Relaxed structures: InGa2Al3N6

The amount of Mg in InGa2Al3N6 was varied, by putting it in place of one Al atom (site 1 of 3) in cells of 36 and 24 atoms. In each cell the atoms and the lattice relaxed.

Mg substituting for Al (site 1 of 3) in InGa2Al3N6 (P3m1), 11.1% Mg, spin-polarized, relaxed in PBEsol (Quantum ESPRESSO):
{"group": "P31m", "cell": {"a": 5.572, "c": 15.594}, "sites": [["Al", "1a", 0, 0, 0.1796], ["Al", "2b", "1/3", "2/3", 0.1765], ["Al", "2b", "1/3", "2/3", 0.491], ["Al", "3c", 0, 0.6661, 0.3332], ["Ga", "3c", 0, 0.6617, 0.6502], ["Ga", "3c", 0, 0.6686, 0.0152], ["In", "1a", 0, 0, 0.8278], ["In", "2b", "1/3", "2/3", 0.8321], ["Mg", "1a", 0, 0, 0.4932], ["N", "1a", 0, 0, 0.0556], ["N", "1a", 0, 0, 0.3591], ["N", "1a", 0, 0, 0.6907], ["N", "2b", "1/3", "2/3", 0.0534], ["N", "2b", "1/3", "2/3", 0.3675], ["N", "2b", "1/3", "2/3", 0.6958], ["N", "3c", 0, 0.641, 0.5281], ["N", "3c", 0, 0.6638, 0.2099], ["N", "3c", 0, 0.6699, 0.8906]]}
